Relaxed structures: K2ZnF4

In K2ZnF4, one F atom in 20 (6-fold site) was replaced by O, S or Cl. All runs used one cell of 35 atoms, in which the atoms and the lattice relaxed.

K2ZnF4 (I4/mmm), relaxed in HSE06:
{"group": "I4/mmm", "cell": {"a": 4.087, "c": 13.139}, "sites": [["F", "4c", 0, 0.5, 0], ["F", "4e", 0, 0, 0.1541], ["K", "4e", 0, 0, 0.3545], ["Zn", "2a", 0, 0, 0]]}

K2ZnF4 (I4/mmm), relaxed in r2SCAN+D3(BJ)-ATM:
{"group": "I4/mmm", "cell": {"a": 4.031, "c": 13.006}, "sites": [["F", "4c", 0, 0.5, 0], ["F", "4e", 0, 0, 0.1552], ["K", "4e", 0, 0, 0.3547], ["Zn", "2a", 0, 0, 0]]}

K2ZnF4 (I4/mmm), relaxed in r2SCANh:
{"group": "I4/mmm", "cell": {"a": 4.037, "c": 13.032}, "sites": [["F", "4c", 0, 0.5, 0], ["F", "4e", 0, 0, 0.1546], ["K", "4e", 0, 0, 0.3548], ["Zn", "2a", 0, 0, 0]]}

O substituting for F (6-fold site) in K2ZnF4 (I4/mmm), 1 in 20, spin-polarized, relaxed in HSE06:
{"group": "C2/m", "cell": {"a": 12.899, "b": 13.158, "c": 9.129, "beta": 134.62}, "sites": [["F", "2a", 0, 0, 0], ["F", "4h", 0, 0.1547, 0.5], ["F", "4i", 0.0994, 0.5, 0.4052], ["F", "4i", 0.1018, 0, 0.4015], ["F", "4i", 0.1961, 0, 0.7982], ["F", "4i", 0.2007, 0.5, 0.8042], ["F", "8j", 0.0978, 0.3451, 0.9021], ["F", "8j", 0.2003, 0.1539, 0.2993], ["K", "4h", 0, 0.3553, 0.5], ["K", "8j", 0.0999, 0.1453, 0.9001], ["K", "8j", 0.2054, 0.3539, 0.3079], ["O", "2b", 0, 0.5, 0], ["Zn", "2c", 0, 0, 0.5], ["Zn", "4i", 0.0992, 0.5, 0.9012], ["Zn", "4i", 0.2005, 0, 0.2989]]}

O substituting for F (6-fold site) in K2ZnF4 (I4/mmm), 1 in 20, spin-polarized, relaxed in PBEsol:
{"group": "C2/m", "cell": {"a": 12.731, "b": 13.035, "c": 9.015, "beta": 134.36}, "sites": [["F", "2a", 0, 0, 0], ["F", "4h", 0, 0.1553, 0.5], ["F", "4i", 0.0996, 0.5, 0.4057], ["F", "4i", 0.1015, 0, 0.4003], ["F", "4i", 0.1966, 0, 0.798], ["F", "4i", 0.1989, 0.5, 0.806], ["F", "8j", 0.0979, 0.3437, 0.9007], ["F", "8j", 0.2012, 0.1545, 0.2982], ["K", "4h", 0, 0.3556, 0.5], ["K", "8j", 0.1001, 0.1444, 0.8998], ["K", "8j", 0.2034, 0.3549, 0.3053], ["O", "2b", 0, 0.5, 0], ["Zn", "2c", 0, 0, 0.5], ["Zn", "4i", 0.0963, 0.5, 0.9036], ["Zn", "4i", 0.2013, 0, 0.2979]]}

O substituting for F (6-fold site) in K2ZnF4 (I4/mmm), 1 in 20, spin-polarized, relaxed in r2SCAN:
{"group": "C2/m", "cell": {"a": 12.756, "b": 13.071, "c": 9.029, "beta": 134.56}, "sites": [["F", "2d", 0, 0.5, 0.5], ["F", "4g", 0, 0.3447, 0], ["F", "4i", 0.0995, 0, 0.9053], ["F", "4i", 0.1014, 0.5, 0.9008], ["F", "4i", 0.1963, 0.5, 0.2984], ["F", "4i", 0.2001, 0, 0.3044], ["F", "8j", 0.0974, 0.1558, 0.402], ["F", "8j", 0.2004, 0.3455, 0.799], ["K", "4g", 0, 0.1445, 0], ["K", "8j", 0.1, 0.3552, 0.4001], ["K", "8j", 0.2052, 0.1458, 0.8077], ["O", "2c", 0, 0, 0.5], ["Zn", "2b", 0, 0.5, 0], ["Zn", "4i", 0.0985, 0, 0.4017], ["Zn", "4i", 0.2006, 0.5, 0.7986]]}

O substituting for F (6-fold site) in K2ZnF4 (I4/mmm), 1 in 20, spin-polarized, relaxed in r2SCAN+D3(BJ)-ATM:
{"group": "C2/m", "cell": {"a": 12.704, "b": 13.035, "c": 8.993, "beta": 134.57}, "sites": [["F", "2a", 0, 0, 0], ["F", "4h", 0, 0.1557, 0.5], ["F", "4i", 0.0994, 0.5, 0.4053], ["F", "4i", 0.1015, 0, 0.401], ["F", "4i", 0.1963, 0, 0.7985], ["F", "4i", 0.2001, 0.5, 0.8043], ["F", "8j", 0.0974, 0.3437, 0.902], ["F", "8j", 0.2004, 0.1549, 0.2989], ["K", "4h", 0, 0.3552, 0.5], ["K", "8j", 0.0999, 0.1451, 0.9], ["K", "8j", 0.2051, 0.354, 0.3076], ["O", "2b", 0, 0.5, 0], ["Zn", "2c", 0, 0, 0.5], ["Zn", "4i", 0.0985, 0.5, 0.9017], ["Zn", "4i", 0.2006, 0, 0.2986]]}

O substituting for F (6-fold site) in K2ZnF4 (I4/mmm), 1 in 20, spin-polarized, relaxed in r2SCANh:
{"group": "C2/m", "cell": {"a": 12.735, "b": 13.052, "c": 9.014, "beta": 134.62}, "sites": [["F", "2a", 0, 0, 0], ["F", "4h", 0, 0.1551, 0.5], ["F", "4i", 0.0994, 0.5, 0.4052], ["F", "4i", 0.1015, 0, 0.401], ["F", "4i", 0.1963, 0, 0.7986], ["F", "4i", 0.2004, 0.5, 0.804], ["F", "8j", 0.0976, 0.3444, 0.9018], ["F", "8j", 0.2002, 0.1544, 0.2991], ["K", "4h", 0, 0.3554, 0.5], ["K", "8j", 0.0999, 0.145, 0.9001], ["K", "8j", 0.2051, 0.3541, 0.3076], ["O", "2b", 0, 0.5, 0], ["Zn", "2c", 0, 0, 0.5], ["Zn", "4i", 0.099, 0.5, 0.9012], ["Zn", "4i", 0.2005, 0, 0.2987]]}

S substituting for F (6-fold site) in K2ZnF4 (I4/mmm), 1 in 20, spin-polarized, relaxed in HSE06:
{"group": "C2/m", "cell": {"a": 13.163, "b": 13.147, "c": 9.364, "beta": 134.39}, "sites": [["F", "2b", 0, 0.5, 0], ["F", "4h", 0, 0.1544, 0.5], ["F", "4i", 0.095, 0.5, 0.3844], ["F", "4i", 0.1123, 0, 0.4271], ["F", "4i", 0.1797, 0.5, 0.7756], ["F", "4i", 0.1977, 0, 0.8027], ["F", "8j", 0.1071, 0.3463, 0.9129], ["F", "8j", 0.2211, 0.1546, 0.3331], ["K", "4h", 0, 0.3565, 0.5], ["K", "8j", 0.1054, 0.1506, 0.8761], ["K", "8j", 0.1964, 0.3543, 0.2964], ["S", "2a", 0, 0, 0], ["Zn", "2c", 0, 0, 0.5], ["Zn", "4i", 0.1025, 0.5, 0.9042], ["Zn", "4i", 0.2197, 0, 0.3296]]}

S substituting for F (6-fold site) in K2ZnF4 (I4/mmm), 1 in 20, spin-polarized, relaxed in PBEsol:
{"group": "C2/m", "cell": {"a": 13.076, "b": 13.016, "c": 9.295, "beta": 134.62}, "sites": [["F", "2c", 0, 0, 0.5], ["F", "4g", 0, 0.3445, 0], ["F", "4i", 0.0966, 0, 0.8871], ["F", "4i", 0.1121, 0.5, 0.9263], ["F", "4i", 0.18, 0, 0.2763], ["F", "4i", 0.1982, 0.5, 0.3021], ["F", "8j", 0.1063, 0.1544, 0.4118], ["F", "8j", 0.2191, 0.3437, 0.8297], ["K", "4g", 0, 0.1429, 0], ["K", "8j", 0.1057, 0.3503, 0.3772], ["K", "8j", 0.1965, 0.1446, 0.7964], ["S", "2d", 0, 0.5, 0.5], ["Zn", "2b", 0, 0.5, 0], ["Zn", "4i", 0.1022, 0, 0.4038], ["Zn", "4i", 0.2169, 0.5, 0.8253]]}

S substituting for F (6-fold site) in K2ZnF4 (I4/mmm), 1 in 20, spin-polarized, relaxed in r2SCAN:
{"group": "C2/m", "cell": {"a": 13.016, "b": 13.085, "c": 9.262, "beta": 134.47}, "sites": [["F", "2b", 0, 0.5, 0], ["F", "4h", 0, 0.1549, 0.5], ["F", "4i", 0.0954, 0.5, 0.3858], ["F", "4i", 0.1133, 0, 0.4279], ["F", "4i", 0.1801, 0.5, 0.7759], ["F", "4i", 0.1978, 0, 0.8023], ["F", "8j", 0.1059, 0.3461, 0.9112], ["F", "8j", 0.2195, 0.1558, 0.3306], ["K", "4h", 0, 0.3566, 0.5], ["K", "8j", 0.1051, 0.1508, 0.8768], ["K", "8j", 0.1961, 0.355, 0.2957], ["S", "2a", 0, 0, 0], ["Zn", "2c", 0, 0, 0.5], ["Zn", "4i", 0.1026, 0.5, 0.9041], ["Zn", "4i", 0.2181, 0, 0.3275]]}

S substituting for F (6-fold site) in K2ZnF4 (I4/mmm), 1 in 20, spin-polarized, relaxed in r2SCAN+D3(BJ)-ATM:
{"group": "C2/m", "cell": {"a": 12.949, "b": 13.056, "c": 9.216, "beta": 134.44}, "sites": [["F", "2c", 0, 0, 0.5], ["F", "4g", 0, 0.3447, 0], ["F", "4i", 0.0955, 0, 0.8859], ["F", "4i", 0.1138, 0.5, 0.9283], ["F", "4i", 0.1799, 0, 0.2754], ["F", "4i", 0.1976, 0.5, 0.3024], ["F", "8j", 0.1057, 0.1542, 0.4109], ["F", "8j", 0.2187, 0.3437, 0.8295], ["K", "4g", 0, 0.1439, 0], ["K", "8j", 0.1047, 0.3489, 0.3771], ["K", "8j", 0.196, 0.1453, 0.7953], ["S", "2d", 0, 0.5, 0.5], ["Zn", "2b", 0, 0.5, 0], ["Zn", "4i", 0.1028, 0, 0.4043], ["Zn", "4i", 0.2181, 0.5, 0.8274]]}

S substituting for F (6-fold site) in K2ZnF4 (I4/mmm), 1 in 20, spin-polarized, relaxed in r2SCANh:
{"group": "C2/m", "cell": {"a": 12.979, "b": 13.065, "c": 9.241, "beta": 134.39}, "sites": [["F", "2c", 0, 0, 0.5], ["F", "4g", 0, 0.3454, 0], ["F", "4i", 0.0948, 0, 0.8848], ["F", "4i", 0.1136, 0.5, 0.9282], ["F", "4i", 0.18, 0, 0.2754], ["F", "4i", 0.1976, 0.5, 0.3022], ["F", "8j", 0.1063, 0.1538, 0.4118], ["F", "8j", 0.2202, 0.3445, 0.8318], ["K", "4g", 0, 0.1435, 0], ["K", "8j", 0.1047, 0.3489, 0.3761], ["K", "8j", 0.196, 0.1452, 0.7956], ["S", "2d", 0, 0.5, 0.5], ["Zn", "2b", 0, 0.5, 0], ["Zn", "4i", 0.1029, 0, 0.4045], ["Zn", "4i", 0.2191, 0.5, 0.829]]}

Cl substituting for F (6-fold site) in K2ZnF4 (I4/mmm), 1 in 20, relaxed in HSE06:
{"group": "C2/m", "cell": {"a": 13.079, "b": 13.115, "c": 9.298, "beta": 133.85}, "sites": [["Cl", "2a", 0, 0, 0], ["F", "2b", 0, 0.5, 0], ["F", "4h", 0, 0.1538, 0.5], ["F", "4i", 0.0902, 0.5, 0.3806], ["F", "4i", 0.1104, 0, 0.4199], ["F", "4i", 0.1875, 0.5, 0.7839], ["F", "4i", 0.1968, 0, 0.8002], ["F", "8j", 0.1089, 0.3461, 0.9151], ["F", "8j", 0.2263, 0.1534, 0.3405], ["K", "4h", 0, 0.356, 0.5], ["K", "8j", 0.1041, 0.1497, 0.8812], ["K", "8j", 0.1968, 0.3537, 0.2964], ["Zn", "2c", 0, 0, 0.5], ["Zn", "4i", 0.1044, 0.5, 0.9068], ["Zn", "4i", 0.2222, 0, 0.3335]]}

Cl substituting for F (6-fold site) in K2ZnF4 (I4/mmm), 1 in 20, relaxed in PBEsol:
{"group": "C2/m", "cell": {"a": 13.007, "b": 12.954, "c": 9.245, "beta": 134.01}, "sites": [["Cl", "2a", 0, 0, 0], ["F", "2b", 0, 0.5, 0], ["F", "4h", 0, 0.155, 0.5], ["F", "4i", 0.0903, 0.5, 0.3813], ["F", "4i", 0.1091, 0, 0.4176], ["F", "4i", 0.189, 0.5, 0.7865], ["F", "4i", 0.1973, 0, 0.7987], ["F", "8j", 0.109, 0.345, 0.9156], ["F", "8j", 0.2266, 0.1545, 0.3406], ["K", "4h", 0, 0.357, 0.5], ["K", "8j", 0.1048, 0.1487, 0.8813], ["K", "8j", 0.197, 0.3544, 0.297], ["Zn", "2c", 0, 0, 0.5], ["Zn", "4i", 0.1045, 0.5, 0.9073], ["Zn", "4i", 0.2209, 0, 0.3313]]}

Cl substituting for F (6-fold site) in K2ZnF4 (I4/mmm), 1 in 20, relaxed in r2SCAN:
{"group": "C2/m", "cell": {"a": 12.944, "b": 13.041, "c": 9.204, "beta": 133.93}, "sites": [["Cl", "2a", 0, 0, 0], ["F", "2b", 0, 0.5, 0], ["F", "4h", 0, 0.1544, 0.5], ["F", "4i", 0.0904, 0.5, 0.3814], ["F", "4i", 0.1102, 0, 0.4194], ["F", "4i", 0.1883, 0.5, 0.785], ["F", "4i", 0.1972, 0, 0.7995], ["F", "8j", 0.1078, 0.3458, 0.9135], ["F", "8j", 0.2252, 0.1543, 0.339], ["K", "4h", 0, 0.3564, 0.5], ["K", "8j", 0.1037, 0.1498, 0.8809], ["K", "8j", 0.1965, 0.3543, 0.2959], ["Zn", "2c", 0, 0, 0.5], ["Zn", "4i", 0.1047, 0.5, 0.9071], ["Zn", "4i", 0.2214, 0, 0.3323]]}

Cl substituting for F (6-fold site) in K2ZnF4 (I4/mmm), 1 in 20, relaxed in r2SCAN+D3(BJ)-ATM:
{"group": "C2/m", "cell": {"a": 12.884, "b": 13.007, "c": 9.166, "beta": 133.94}, "sites": [["Cl", "2d", 0, 0.5, 0.5], ["F", "2c", 0, 0, 0.5], ["F", "4g", 0, 0.3451, 0], ["F", "4i", 0.0905, 0, 0.8815], ["F", "4i", 0.1105, 0.5, 0.9196], ["F", "4i", 0.1884, 0, 0.2849], ["F", "4i", 0.197, 0.5, 0.2995], ["F", "8j", 0.1076, 0.1547, 0.4133], ["F", "8j", 0.2245, 0.3451, 0.8382], ["K", "4g", 0, 0.1441, 0], ["K", "8j", 0.1033, 0.3499, 0.381], ["K", "8j", 0.1964, 0.1461, 0.7956], ["Zn", "2b", 0, 0.5, 0], ["Zn", "4i", 0.1048, 0, 0.4073], ["Zn", "4i", 0.2214, 0.5, 0.8322]]}

Cl substituting for F (6-fold site) in K2ZnF4 (I4/mmm), 1 in 20, relaxed in r2SCANh:
{"group": "C2/m", "cell": {"a": 12.908, "b": 13.027, "c": 9.181, "beta": 133.89}, "sites": [["Cl", "2a", 0, 0, 0], ["F", "2b", 0, 0.5, 0], ["F", "4h", 0, 0.1542, 0.5], ["F", "4i", 0.0902, 0.5, 0.3811], ["F", "4i", 0.1106, 0, 0.4199], ["F", "4i", 0.1881, 0.5, 0.7845], ["F", "4i", 0.197, 0, 0.7996], ["F", "8j", 0.108, 0.3459, 0.9137], ["F", "8j", 0.2253, 0.1541, 0.3394], ["K", "4h", 0, 0.3563, 0.5], ["K", "8j", 0.1033, 0.1501, 0.8804], ["K", "8j", 0.1962, 0.3542, 0.2956], ["Zn", "2c", 0, 0, 0.5], ["Zn", "4i", 0.1049, 0.5, 0.9072], ["Zn", "4i", 0.2218, 0, 0.333]]}
